Relaxed structures: CoI3

Hydrostatic pressure was applied to CoI3. The atoms and the lattice relaxed at each pressure.

CoI3 (R-3), relaxed in rVV10 (VASP):
{"group": "R-3", "cell": {"a": 6.739, "c": 19.252}, "sites": [["Co", "6c", 0, 0, 0.1659], ["I", "18f", 0.0024, 0.6451, 0.4225]]}

CoI3 (R-3), relaxed in LDA (GPAW):
{"group": "R-3", "cell": {"a": 6.511, "c": 18.587}, "sites": [["Co", "6c", 0, 0, 0.1656], ["I", "18f", 0.0028, 0.3581, 0.4228]]}

CoI3 (R-3), relaxed in vdW-DF-cx (SIESTA):
{"group": "R-3", "cell": {"a": 6.634, "c": 18.707}, "sites": [["Co", "6c", 0, 0, 0.1656], ["I", "18f", 0.0027, 0.6489, 0.4214]]}

CoI3 (R-3), at 1.5 GPa, relaxed in r2SCAN+rVV10 (our DFT code):
{"group": "R-3", "cell": {"a": 6.561, "c": 18.742}, "sites": [["Co", "6c", 0, 0, 0.1659], ["I", "18f", 0.0027, 0.6477, 0.422]]}

CoI3 (R-3), at 1.5 GPa, relaxed in rVV10 (VASP):
{"group": "R-3", "cell": {"a": 6.656, "c": 18.618}, "sites": [["Co", "6c", 0, 0, 0.1655], ["I", "18f", 0.0034, 0.3531, 0.4204]]}

CoI3 (R-3), at 1.5 GPa, relaxed in vdW-DF-cx (SIESTA):
{"group": "R-3", "cell": {"a": 6.557, "c": 18.143}, "sites": [["Co", "6c", 0, 0, 0.1653], ["I", "18f", 0.0035, 0.6539, 0.4194]]}

CoI3 (R-3), at 3 GPa, relaxed in r2SCAN+rVV10 (our DFT code):
{"group": "R-3", "cell": {"a": 6.496, "c": 18.307}, "sites": [["Co", "6c", 0, 0, 0.1656], ["I", "18f", 0.0034, 0.352, 0.4205]]}

CoI3 (R-3), at 3 GPa, relaxed in rVV10 (VASP):
{"group": "R-3", "cell": {"a": 6.589, "c": 18.214}, "sites": [["Co", "6c", 0, 0, 0.1653], ["I", "18f", 0.004, 0.6542, 0.419]]}

CoI3 (R-3), at 3 GPa, relaxed in vdW-DF-cx (SIESTA):
{"group": "R-3", "cell": {"a": 6.493, "c": 17.803}, "sites": [["Co", "6c", 0, 0, 0.1651], ["I", "18f", 0.0039, 0.3461, 0.4182]]}

CoI3 (R-3), at 4.5 GPa, relaxed in r2SCAN+rVV10 (our DFT code):
{"group": "R-3", "cell": {"a": 6.44, "c": 17.989}, "sites": [["Co", "6c", 0, 0, 0.1654], ["I", "18f", 0.0039, 0.3494, 0.4194]]}

CoI3 (R-3), at 4.5 GPa, relaxed in rVV10 (VASP):
{"group": "R-3", "cell": {"a": 6.532, "c": 17.912}, "sites": [["Co", "6c", 0, 0, 0.1651], ["I", "18f", 0.0043, 0.6574, 0.4181]]}

CoI3 (R-3), at 4.5 GPa, relaxed in vdW-DF-cx (SIESTA):
{"group": "R-3", "cell": {"a": 6.439, "c": 17.541}, "sites": [["Co", "6c", 0, 0, 0.165], ["I", "18f", 0.0041, 0.661, 0.4173]]}

CoI3 (R-3), at 6 GPa, relaxed in r2SCAN+rVV10 (our DFT code):
{"group": "R-3", "cell": {"a": 6.391, "c": 17.733}, "sites": [["Co", "6c", 0, 0, 0.1653], ["I", "18f", 0.0042, 0.3471, 0.4185]]}

CoI3 (R-3), at 6 GPa, relaxed in rVV10 (VASP):
{"group": "R-3", "cell": {"a": 6.482, "c": 17.668}, "sites": [["Co", "6c", 0, 0, 0.165], ["I", "18f", 0.0045, 0.66, 0.4174]]}

CoI3 (R-3), at 6 GPa, relaxed in LDA (GPAW):
{"group": "R-3", "cell": {"a": 6.313, "c": 16.893}, "sites": [["Co", "6c", 0, 0, 0.1645], ["I", "18f", 0.0051, 0.3439, 0.4168]]}

CoI3 (R-3), at 6 GPa, relaxed in vdW-DF-cx (SIESTA):
{"group": "R-3", "cell": {"a": 6.397, "c": 17.279}, "sites": [["Co", "6c", 0, 0, 0.1649], ["I", "18f", 0.003, 0.3293, 0.7499]]}
